Relaxed structures from a DFT study of interstitial F in LiTaO3 (R3c)

They can include metastable forms and reference structures, such as a clean host or a free molecule. Learned potentials proposed many of the starting structures, and made any amorphous part.

A periodic cell (FLi16O48Ta16, charge +3), relaxed in r2SCAN:
81
Lattice="5.1374 -8.8982 0 -5.1374 -8.8982 0 -5.1374 -2.9661 -9.201" pbc="T T T"
Li -0.044 -11.854 -9.134
Li -5.19 -11.758 -9.131
Ta -5.297 -14.671 -8.678
Ta -7.794 -10.409 -8.492
Ta -2.614 -10.435 -8.496
Ta -5.283 -5.913 -8.525
O -7.027 -14.98 -7.736
O -4.292 -19.55 -7.537
O -1.773 -15.08 -7.544
O -4.593 -13.337 -7.5
O -1.626 -11.731 -7.488
O -6.745 -11.648 -7.487
O -4.268 -10.616 -7.541
O -2.031 -8.862 -7.541
O -7.273 -8.789 -7.528
O -4.349 -7.353 -7.489
O -4.555 -4.469 -7.502
O -4.59 -16.125 -7.114
Li -5.327 -9.025 -7.016
Li -2.657 -13.39 -6.858
Li -0.188 -9.146 -6.896
Li -2.632 -4.332 -6.866
Ta -2.738 -7.274 -6.534
Ta -5.142 -11.865 -6.169
Ta -0.045 -11.926 -6.173
Ta -2.535 -16.339 -6.087
O -5.35 -15.647 -5.948
O -0.992 -7.816 -5.392
O -3.176 -5.941 -5.258
O -3.14 -14.757 -5.2
O -0.993 -13.213 -5.153
O -6.167 -13.135 -5.182
O -3.509 -12.071 -5.204
O -0.64 -10.358 -5.215
O -5.768 -10.267 -5.249
F -3.521 -8.743 -5.212
O -6.031 -7.619 -5.195
O -3.517 -3.218 -5.232
O -3.559 -17.639 -5.116
Li -7.715 -10.463 -4.7
Li -2.546 -10.411 -4.613
Li -5.101 -5.935 -4.532
Li -5.033 -14.588 -4.366
Ta -2.567 -13.355 -3.861
Ta -2.592 -4.468 -3.879
Ta 0.012 -9.009 -3.809
Ta -5.287 -8.924 -3.818
O -1.71 -9.106 -2.982
O -1.729 -18.013 -2.87
O -1.61 -14.67 -2.851
O -4.223 -13.573 -2.904
O 0.893 -13.62 -2.948
O -1.953 -11.811 -2.883
O -4.203 -10.243 -2.944
O -4.53 -7.404 -2.929
O 0.565 -7.394 -2.949
O -1.573 -5.788 -2.944
O -1.986 -2.93 -2.888
O 0.921 -10.326 -2.834
Li -0.065 -11.991 -2.483
Li -2.596 -7.414 -2.341
Li -0.057 -3.046 -2.317
Li 2.481 -7.394 -2.241
Ta -0.024 -14.885 -1.581
Ta -2.709 -10.37 -1.642
Ta -0.049 -5.972 -1.576
Ta 2.495 -10.443 -1.54
O 1.609 -6.194 -0.653
O -0.673 -4.4 -0.651
O -1.033 -16.179 -0.593
O -0.626 -13.298 -0.613
O -3.647 -11.688 -0.633
O -0.978 -10.49 -0.639
O 1.858 -8.896 -0.616
O -3.272 -8.844 -0.636
O -1.058 -7.239 -0.58
O -3.526 -6.137 -0.62
O -0.984 -1.675 -0.589
O 1.545 -11.771 -0.493
Li -2.602 -13.376 -0.4
Li -2.525 -4.539 -0.061

A periodic cell (FLi16O48Ta16, charge +3), relaxed in r2SCAN:
81
Lattice="5.1374 -8.8982 0 -5.1374 -8.8982 0 -5.1374 -2.9661 -9.201" pbc="T T T"
Li -7.573 -7.581 -9.184
Li -5.07 -11.87 -9.094
Li -5.073 -2.986 -9.08
Ta -4.863 -14.863 -8.605
Ta -7.7 -10.424 -8.421
Ta -2.543 -10.392 -8.416
Ta -5.252 -5.939 -8.376
O -7.683 -14.229 -8.205
O -6.786 -15.203 -7.728
O -4.203 -19.529 -7.452
O -4.49 -13.337 -7.508
O -4.198 -10.611 -7.479
O -7.097 -8.841 -7.483
O -4.18 -16.171 -7.423
O -1.707 -15.039 -7.442
O -6.681 -11.691 -7.423
O -1.591 -11.699 -7.4
O -1.882 -8.884 -7.399
O -4.253 -7.316 -7.357
O -4.642 -4.403 -7.418
Li -5.109 -17.846 -6.954
Li -5.253 -9.035 -6.853
Li -2.584 -13.328 -6.773
Li -2.685 -4.215 -6.626
Ta -2.763 -7.529 -6.225
Ta -2.546 -16.355 -6.098
Ta -5.099 -11.918 -6.148
Ta -0.035 -11.861 -6.1
O -6.117 -13.213 -5.184
O -3.46 -12.125 -5.173
O -5.706 -10.359 -5.16
F -0.893 -7.558 -5.218
O -3.094 -5.926 -5.242
O -3.495 -3.2 -5.166
O -3.558 -17.695 -5.146
O -3.205 -14.829 -5.138
O -0.98 -13.196 -5.098
O -0.654 -10.295 -5.13
O -3.503 -8.807 -5.102
O -6.051 -7.674 -5.15
Li -7.61 -10.485 -4.616
Li -2.548 -10.465 -4.64
Li -5.08 -5.956 -4.518
Li 0.028 -5.908 -4.492
Ta -2.552 -13.404 -3.835
Ta -5.104 -8.974 -3.804
Ta 0.152 -9.001 -3.808
Ta -2.536 -4.48 -3.833
O -1.628 -18.014 -2.855
O 0.956 -13.636 -2.929
O -1.604 -9.036 -2.887
O -4.451 -7.407 -2.902
O 0.655 -7.397 -2.896
O -1.894 -2.919 -2.915
O -1.57 -14.683 -2.794
O -4.179 -13.574 -2.83
O -1.968 -11.86 -2.791
O -4.106 -10.259 -2.775
O 1.029 -10.285 -2.808
O -1.521 -5.775 -2.849
Li -5.15 -11.93 -2.417
Li -0.005 -12.001 -2.325
Li 2.587 -7.417 -2.197
Li -2.542 -7.347 -2.237
Ta 0.068 -14.925 -1.555
Ta -2.371 -10.248 -1.645
Ta 2.698 -10.376 -1.549
Ta 0.027 -5.987 -1.526
Li -2.398 -13.481 -0.697
O -0.491 -13.304 -0.667
O -0.759 -10.606 -0.678
O 1.781 -11.808 -0.564
O -3.425 -6.203 -0.596
O 1.696 -6.199 -0.593
O -0.515 -4.39 -0.554
O -0.797 -1.732 -0.585
O -0.949 -16.174 -0.524
O -3.167 -8.914 -0.532
O 2.003 -8.917 -0.546
O -0.966 -7.271 -0.538
O -3.249 -11.741 -0.218

A periodic cell (FLi16O48Ta16, charge -1), relaxed in r2SCAN:
81
Lattice="5.1374 -8.8982 0 -5.1374 -8.8982 0 -5.1374 -2.9661 -9.201" pbc="T T T"
Li -5.169 -11.759 -9.151
Li -2.561 -7.381 -9.095
F -3.094 -13.59 -8.571
Ta -5.075 -14.79 -8.543
Ta -2.583 -10.382 -8.502
Ta -7.745 -10.344 -8.463
Ta -5.114 -5.915 -8.476
O -4.061 -16.093 -7.567
O -6.779 -15.138 -7.599
O -4.256 -19.42 -7.506
O -1.56 -11.669 -7.524
O -4.242 -10.658 -7.533
O -1.951 -8.892 -7.494
O -7.064 -8.813 -7.515
O -4.126 -7.262 -7.532
O -4.479 -4.359 -7.525
O -1.51 -15.051 -7.393
O -6.796 -11.62 -7.441
O -4.932 -13.358 -7.286
Li -7.648 -13.394 -6.943
Li -0.023 -8.842 -6.876
Li -2.479 -13.344 -6.817
Li -5.123 -8.896 -6.838
Ta -2.554 -16.298 -6.164
Ta -0.004 -11.829 -6.178
Ta -2.567 -7.399 -6.198
Ta -5.182 -11.835 -6.125
O -3.193 -5.849 -5.263
O -3.584 -17.602 -5.207
O -3.229 -14.74 -5.234
O -1.033 -13.146 -5.223
O -3.514 -12.028 -5.197
O -5.842 -10.274 -5.201
O -0.658 -10.302 -5.203
O -3.595 -8.71 -5.218
O -0.917 -7.591 -5.234
O -3.537 -3.125 -5.168
O -6.172 -13.11 -5.063
O -6.087 -7.594 -5.144
Li 0.018 -14.799 -4.576
Li -2.595 -10.338 -4.583
Li -0.021 -5.895 -4.595
Li 2.553 -10.346 -4.429
Ta -2.598 -13.329 -3.867
Ta -0.014 -8.867 -3.873
Ta -5.178 -8.901 -3.832
Ta -2.602 -4.42 -3.846
O 0.82 -13.623 -3.01
O -1.643 -18.069 -2.852
O -1.64 -14.673 -2.905
O -4.245 -13.502 -2.903
O -1.913 -11.802 -2.91
O -4.123 -10.218 -2.901
O 1.001 -10.146 -2.902
O -1.661 -9.065 -2.91
O -4.522 -7.38 -2.882
O 0.607 -7.303 -2.934
O -1.626 -5.746 -2.863
O -2.005 -2.896 -2.865
Li 0.025 -11.873 -2.395
Li 2.535 -7.489 -2.277
Li -0.075 -2.9 -2.257
Li -2.607 -7.385 -2.244
Ta -0.051 -14.797 -1.577
Ta -2.557 -10.363 -1.576
Ta -0.013 -5.9 -1.567
Ta 2.473 -10.426 -1.42
O 1.355 -11.972 -0.985
O 1.865 -8.698 -0.768
O -1.026 -16.158 -0.618
O -0.733 -13.329 -0.588
O -3.531 -11.679 -0.592
O -0.899 -10.509 -0.605
O -3.214 -8.833 -0.604
O -1.025 -7.213 -0.592
O -3.537 -6.117 -0.62
O 1.606 -6.07 -0.571
O -0.671 -4.364 -0.607
O -0.905 -1.709 -0.647
Li 2.53 -13.379 -0.042
Li 5.122 -8.891 -0.003

A periodic cell (FLi16O48Ta16, charge -1), relaxed in r2SCAN:
81
Lattice="5.1374 -8.8982 0 -5.1374 -8.8982 0 -5.1374 -2.9661 -9.201" pbc="T T T"
Li -5.134 -20.737 -9.181
Li -5.113 -11.87 -9.079
F -4.93 -17.194 -8.594
Ta -5.144 -14.866 -8.528
Ta -7.717 -10.36 -8.531
Ta -2.562 -10.378 -8.481
Ta -5.124 -5.909 -8.468
O -6.79 -15.085 -7.557
O -4.582 -13.215 -7.601
O -7.168 -8.74 -7.57
O -4.191 -19.497 -7.531
O -1.596 -14.973 -7.466
O -1.547 -11.696 -7.508
O -6.722 -11.619 -7.498
O -4.219 -10.553 -7.515
O -4.147 -7.252 -7.491
O -4.448 -4.387 -7.503
O -1.983 -8.895 -7.437
O -4.139 -15.69 -7.104
Li -7.67 -13.324 -6.868
Li -2.619 -13.32 -6.887
Li -5.183 -8.889 -6.863
Li -0.01 -8.935 -6.81
Ta 0.034 -11.861 -6.167
Ta -5.129 -11.822 -6.194
Ta -2.596 -7.43 -6.173
Ta -2.526 -16.277 -6.146
Li -5.031 -14.851 -5.272
O -6.123 -13.195 -5.265
O -3.542 -17.603 -5.196
O -0.947 -13.133 -5.156
O -3.488 -12.079 -5.242
O -5.779 -10.306 -5.217
O -0.59 -10.297 -5.222
O -3.554 -8.729 -5.154
O -6.003 -7.598 -5.2
O -0.923 -7.616 -5.213
O -3.191 -5.876 -5.208
O -3.455 -3.152 -5.199
O -3.081 -14.75 -5.063
Li -7.676 -10.363 -4.558
Li -2.546 -10.397 -4.57
Li 0.018 -14.802 -4.417
Ta 0.016 -8.853 -3.858
Ta -2.517 -4.459 -3.876
Ta -2.55 -13.321 -3.822
Ta -5.133 -8.85 -3.823
O -1.927 -11.667 -3.006
O -1.66 -18.009 -2.895
O -1.508 -14.588 -2.85
O 0.981 -13.561 -2.903
O -4.143 -10.177 -2.874
O 0.993 -10.22 -2.891
O -1.626 -9.018 -2.896
O 0.718 -7.365 -2.881
O -4.568 -7.321 -2.87
O -1.519 -5.749 -2.893
O -1.898 -2.914 -2.905
O -4.154 -13.465 -2.817
Li -0.036 -11.891 -2.429
Li -2.466 -16.264 -2.254
Li -2.627 -7.352 -2.289
Li 0.021 -2.929 -2.222
Ta -2.528 -10.353 -1.576
Ta 2.557 -10.393 -1.568
Ta 0.039 -5.938 -1.595
Ta 0.02 -14.696 -1.421
O -0.795 -12.978 -0.951
O -3.301 -6.187 -0.832
O -1.018 -16.123 -0.633
O 1.621 -11.763 -0.566
O -3.547 -11.648 -0.601
O -0.923 -10.478 -0.562
O 1.932 -8.875 -0.587
O -3.216 -8.818 -0.623
O -0.911 -7.234 -0.558
O 1.685 -6.115 -0.599
O -0.59 -4.388 -0.597
O -0.922 -1.677 -0.601
Li -2.587 -13.282 -0.056
Li -2.457 -4.51 -0.06

A periodic cell (FLi38O114Ta38, charge -1), relaxed in r2SCAN:
191
Lattice="7.706 10.3812 4.6005 12.8434 -1.483 -4.6005 -5.1374 11.8642 -4.6005" pbc="T T T"
Li 7.707 10.376 -9.171
O 8.354 8.945 -7.526
O 6.136 10.53 -7.52
O 8.608 11.655 -7.539
Li 5.139 8.894 -6.85
Li 10.279 8.899 -6.869
Li 7.715 13.35 -6.875
Ta 10.267 5.939 -6.186
Ta 2.572 10.378 -6.18
Ta 7.697 10.376 -6.177
Ta 10.287 14.816 -6.188
O 12.12 2.961 -5.217
O 9.263 4.612 -5.232
O 6.783 5.729 -5.225
O 11.904 5.746 -5.217
O 4.489 7.462 -5.221
O 9.629 7.476 -5.235
O 1.574 9.055 -5.218
O 6.705 9.056 -5.232
O 11.847 9.076 -5.23
O -0.917 10.174 -5.236
O 4.211 10.163 -5.213
O 9.354 10.189 -5.232
O 1.926 11.907 -5.225
O 7.057 11.911 -5.223
O 12.185 11.931 -5.233
O 4.135 13.501 -5.227
O 9.266 13.493 -5.231
O 6.792 14.629 -5.234
O 11.921 14.622 -5.205
O 9.64 16.364 -5.246
O 11.84 17.959 -5.24
Li 10.241 2.956 -4.561
Li 7.705 7.421 -4.566
Li 12.844 7.46 -4.604
Li -0.003 11.853 -4.564
Li 5.139 11.854 -4.567
Li 10.274 11.867 -4.57
Li 7.712 16.314 -4.577
Li 12.843 16.314 -4.575
Li 2.572 7.415 -4.463
Ta 10.278 -0.008 -3.878
Ta 7.703 4.444 -3.88
Ta 12.821 4.423 -3.925
Ta 0.022 8.892 -3.858
Ta 5.125 8.882 -3.856
Ta 10.271 8.917 -3.884
Ta -2.582 13.332 -3.884
Ta 2.575 13.347 -3.881
Ta 7.713 13.347 -3.888
Ta 12.836 13.35 -3.881
Ta 10.276 17.796 -3.883
Ta 15.411 17.803 -3.887
O 13.881 3.144 -2.956
O 11.158 4.189 -2.966
O 6.187 7.568 -2.954
O 13.768 8.638 -2.962
O 0.628 10.473 -2.958
O 16.025 10.488 -2.968
O 1.064 16.473 -2.962
O 8.627 -0.208 -2.917
O 5.79 1.529 -2.935
O 10.923 1.511 -2.91
O 3.573 3.125 -2.924
O 8.692 3.113 -2.924
O 6.051 4.255 -2.926
O 13.297 5.92 -2.855
O 3.15 5.982 -2.877
O 8.375 5.974 -2.937
O 1.034 7.631 -2.879
O 11.252 7.603 -2.908
O 3.524 8.638 -2.884
O -1.646 8.693 -2.925
O 8.633 8.703 -2.926
O 5.785 10.431 -2.926
O 10.928 10.448 -2.94
O -1.577 12.022 -2.926
O 3.571 12.017 -2.926
O 8.709 12.026 -2.926
O 13.826 12.035 -2.908
O 6.061 13.147 -2.934
O 0.915 13.166 -2.938
O 11.19 13.154 -2.923
O 16.331 13.162 -2.926
O -1.933 14.839 -2.909
O 3.231 14.872 -2.925
O 8.356 14.882 -2.93
O 13.487 14.883 -2.921
O 6.144 16.473 -2.917
O 11.276 16.473 -2.93
O 16.412 16.473 -2.932
O 3.505 17.604 -2.91
O 8.629 17.593 -2.932
O 13.761 17.593 -2.929
O 10.922 19.325 -2.931
Li 7.704 1.475 -2.262
Li 0.056 5.939 -2.302
Li 10.294 5.915 -2.282
Li 5.113 5.96 -2.305
Li 2.556 10.327 -2.329
Li 7.708 10.378 -2.268
Li 12.845 10.367 -2.279
Li 5.145 14.83 -2.262
Li 15.408 14.836 -2.264
Li 0.006 14.853 -2.283
Li 15.391 5.909 -2.213
Li 10.271 14.832 -2.248
Li 7.71 19.282 -2.249
Ta -0.019 2.958 -1.584
Ta 5.138 2.951 -1.587
Ta 10.279 2.963 -1.589
Ta 7.725 7.399 -1.584
Ta 12.83 7.41 -1.584
Ta 17.986 7.429 -1.583
Ta 0.009 11.887 -1.585
Ta 5.152 11.869 -1.586
Ta 10.28 11.879 -1.577
Ta 15.41 11.862 -1.59
Ta 2.571 16.319 -1.589
Ta 7.71 16.316 -1.58
Ta 12.843 16.314 -1.579
Ta 5.148 20.754 -1.578
Ta 2.57 7.423 -1.39
O 1.414 5.963 -0.81
O 4.412 7.137 -0.817
O 1.89 9.168 -0.837
O 1.917 0.04 -0.633
O 4.128 1.633 -0.633
O 6.79 2.749 -0.634
O 1.634 2.755 -0.63
O 4.492 4.468 -0.621
O 9.641 4.493 -0.623
O 6.792 6.05 -0.613
O 11.839 6.098 -0.597
O 9.378 7.212 -0.631
O 14.493 7.201 -0.644
O 7.077 8.935 -0.63
O 17.346 8.944 -0.595
O 12.193 8.962 -0.633
O 9.29 10.538 -0.632
O 14.413 10.533 -0.634
O 19.542 10.521 -0.627
O 4.169 10.552 -0.615
O 17.053 11.649 -0.625
O 6.802 11.656 -0.637
O 11.929 11.667 -0.622
O 1.642 11.76 -0.612
O 4.503 13.403 -0.634
O 9.632 13.399 -0.633
O 14.766 13.4 -0.628
O 1.566 15.002 -0.622
O 6.71 14.993 -0.623
O 11.837 15.004 -0.609
O 4.223 16.109 -0.629
O 9.356 16.114 -0.619
O 1.921 17.848 -0.633
O 7.077 17.844 -0.613
O 4.143 19.433 -0.621
O 1.67 20.557 -0.631
Li 2.54 4.427 0.003
Li 7.73 4.422 0.041
Li 5.178 8.879 0.008
Li 10.281 8.899 0.031
Li 15.414 8.893 0.024
Li 7.718 13.347 0.034
Li 2.583 13.381 0.041
Li 12.839 13.355 0.035
Li 5.147 17.8 0.034
F 2.567 7.453 0.602
Ta 5.167 5.924 0.673
Ta 10.281 5.936 0.722
Ta 2.562 10.41 0.669
Ta 7.729 10.377 0.716
Ta 12.842 10.376 0.712
Ta 5.137 14.836 0.72
Ta 10.271 14.855 0.747
O 5.741 7.485 1.643
O 8.598 14.591 1.648
O 3.618 5.587 1.722
O 10.934 7.463 1.678
O 8.726 9.044 1.66
O 13.849 9.055 1.673
O 3.636 9.267 1.739
O 6.107 10.185 1.695
O 11.201 10.178 1.675
O 8.361 11.906 1.673
O 6.125 13.49 1.664
O 5.791 16.363 1.674
Li 7.698 7.423 2.325
Li 5.115 11.853 2.316
Li 10.273 11.867 2.332

A periodic cell (FLi38O114Ta38, charge +1), relaxed in r2SCAN:
191
Lattice="7.706 10.3812 4.6005 12.8434 -1.483 -4.6005 -5.1374 11.8642 -4.6005" pbc="T T T"
Li 7.708 10.377 -9.156
O 8.354 8.949 -7.514
O 6.145 10.526 -7.51
O 8.619 11.663 -7.512
Li 5.134 8.882 -6.862
Li 10.279 8.906 -6.868
Li 7.672 13.332 -6.853
Ta 10.259 5.934 -6.187
Ta 2.565 10.376 -6.167
Ta 7.703 10.38 -6.159
Ta 10.15 14.803 -6.208
O 12.111 15.173 -5.824
O 9.178 13.464 -5.271
O 9.618 16.394 -5.284
O 12.195 3.017 -5.218
O 9.274 4.607 -5.218
O 6.786 5.716 -5.218
O 11.921 5.734 -5.222
O 4.505 7.453 -5.214
O 9.629 7.465 -5.222
O 6.708 9.048 -5.214
O 1.567 9.053 -5.208
O 11.843 9.064 -5.219
O -0.921 10.176 -5.209
O 4.218 10.166 -5.217
O 9.36 10.183 -5.214
O 1.923 11.91 -5.21
O 7.033 11.892 -5.199
O 12.212 11.921 -5.191
O 4.127 13.51 -5.21
O 6.766 14.629 -5.203
O 11.818 17.993 -5.221
O 11.491 14.476 -4.684
Li 2.571 7.405 -4.57
Li 7.703 7.405 -4.588
Li 12.85 7.423 -4.564
Li -0.004 11.869 -4.556
Li 5.12 11.857 -4.553
Li 7.7 16.313 -4.562
Li 12.893 16.462 -4.579
Li 10.28 2.969 -4.545
Li 10.279 11.873 -4.548
Ta 10.285 -0.012 -3.853
Ta 7.706 4.447 -3.876
Ta 12.813 4.484 -3.902
Ta -0.002 8.903 -3.873
Ta 5.133 8.896 -3.875
Ta 10.313 8.906 -3.9
Ta 2.569 13.342 -3.873
Ta 7.685 13.337 -3.864
Ta -2.584 13.355 -3.873
Ta 10.265 17.8 -3.878
Ta 15.423 17.807 -3.873
Ta 12.915 13.247 -3.768
O 1.038 16.482 -3.004
O 8.632 -0.21 -2.906
O 5.781 1.53 -2.901
O 10.918 1.528 -2.905
O 3.571 3.13 -2.91
O 8.706 3.127 -2.912
O 13.82 3.138 -2.916
O 6.058 4.245 -2.916
O 11.19 4.244 -2.921
O 3.197 5.98 -2.928
O 8.359 5.987 -2.93
O 13.481 5.986 -2.922
O 1.002 7.579 -2.913
O 6.147 7.574 -2.919
O 11.271 7.571 -2.92
O -1.651 8.691 -2.918
O 3.485 8.692 -2.923
O 8.623 8.716 -2.933
O 13.757 8.689 -2.915
O 0.636 10.437 -2.911
O 5.779 10.426 -2.912
O 10.915 10.409 -2.899
O 16.075 10.415 -2.895
O 13.863 11.912 -2.866
O 3.565 12.021 -2.913
O 8.716 12.032 -2.905
O -1.57 12.054 -2.899
O 6.042 13.139 -2.909
O 16.316 13.121 -2.916
O 0.912 13.154 -2.913
O 13.515 14.835 -2.886
O -1.942 14.925 -2.924
O 3.203 14.872 -2.903
O 8.352 14.872 -2.928
O 6.13 16.471 -2.911
O 11.281 16.501 -2.91
O 16.411 16.468 -2.915
O 3.487 17.593 -2.914
O 8.617 17.579 -2.93
O 13.765 17.574 -2.931
O 10.909 19.327 -2.918
O 11.249 13.067 -2.815
Li 7.708 1.48 -2.253
Li -0.004 5.928 -2.277
Li 5.117 5.933 -2.346
Li 10.276 5.924 -2.257
Li 2.564 10.38 -2.26
Li 7.698 10.405 -2.261
Li 5.127 14.827 -2.254
Li 10.3 14.81 -2.304
Li 0.015 14.884 -2.33
Li 7.703 19.267 -2.255
Li 15.38 6.002 -2.237
Li 12.831 10.335 -2.209
Li 15.425 14.818 -2.247
Ta -0.012 2.965 -1.572
Ta 5.14 2.957 -1.579
Ta 10.269 2.966 -1.569
Ta 2.559 7.42 -1.585
Ta 12.835 7.417 -1.568
Ta 17.974 7.431 -1.578
Ta 7.769 7.489 -1.643
Ta 0.01 11.889 -1.578
Ta 5.134 11.857 -1.569
Ta 2.559 16.324 -1.579
Ta 7.704 16.305 -1.573
Ta 12.843 16.301 -1.578
Ta 5.138 20.764 -1.566
Ta 10.269 11.846 -1.542
Ta 15.451 11.834 -1.529
O 6.756 6.084 -0.65
O 4.242 7.211 -0.66
O 1.93 0.055 -0.602
O 4.131 1.66 -0.6
O 1.644 2.762 -0.62
O 6.785 2.761 -0.615
O 4.486 4.511 -0.624
O 9.63 4.505 -0.617
O 1.558 6.092 -0.63
O 11.836 6.091 -0.614
O 9.359 7.217 -0.623
O 14.483 7.223 -0.619
O 1.927 8.945 -0.613
O 7.053 8.933 -0.617
O 12.198 8.946 -0.606
O 17.339 8.955 -0.615
O 4.123 10.543 -0.615
O 9.261 10.503 -0.606
O 14.43 10.53 -0.573
O 19.551 10.535 -0.607
O 6.783 11.648 -0.614
O 11.917 11.634 -0.579
O 1.65 11.668 -0.612
O 17.093 11.661 -0.599
O 4.49 13.393 -0.615
O 9.616 13.375 -0.596
O 14.778 13.376 -0.607
O 1.489 15.029 -0.608
O 6.691 14.991 -0.614
O 11.835 14.983 -0.62
O 4.186 16.096 -0.61
O 9.35 16.096 -0.621
O 7.067 17.842 -0.618
O 1.94 17.862 -0.632
O 4.141 19.439 -0.605
O 1.641 20.551 -0.62
Li 2.558 4.445 -0.103
Li 7.745 4.42 0.033
Li 5.118 8.921 0.028
Li 2.584 13.348 0.034
Li 7.693 13.343 0.045
Li 12.842 13.338 0.044
Li 5.139 17.786 0.035
Li 10.281 8.891 0.062
Li 15.418 8.889 0.058
Ta 5.301 5.961 0.564
Ta 10.278 5.931 0.732
Ta 2.563 10.388 0.733
Ta 7.71 10.375 0.732
Ta 12.843 10.372 0.747
Ta 5.127 14.821 0.731
Ta 10.266 14.822 0.721
F 3.363 5.858 1.467
O 5.748 7.434 1.68
O 10.916 7.466 1.688
O 13.842 9.046 1.702
O 3.569 9.058 1.677
O 8.703 9.053 1.701
O 6.051 10.163 1.675
O 11.194 10.175 1.703
O 8.342 11.905 1.69
O 6.132 13.502 1.689
O 8.622 14.616 1.686
O 5.772 16.357 1.681
Li 5.151 11.855 2.347
Li 10.269 11.868 2.346
Li 7.7 7.416 2.354
